Relaxed structures: K2Te

In K2Te, every Te atom was replaced by S, Se or Pt. Each began in the structure of K2Te, and the atoms and the lattice relaxed within its symmetry.

K2Pt (Fm-3m), relaxed in PBE (ABINIT):
{"group": "Fm-3m", "cell": {"a": 7.668}, "sites": [["K", "8c", 0.25, 0.25, 0.25], ["Pt", "4a", 0, 0, 0]]}

K2Se (Fm-3m), held on the lattice of K2Te, relaxed in PBEsol (VASP):
{"group": "Fm-3m", "cell": {"a": 8.1}, "sites": [["K", "8c", 0.25, 0.25, 0.25], ["Se", "4a", 0, 0, 0]]}
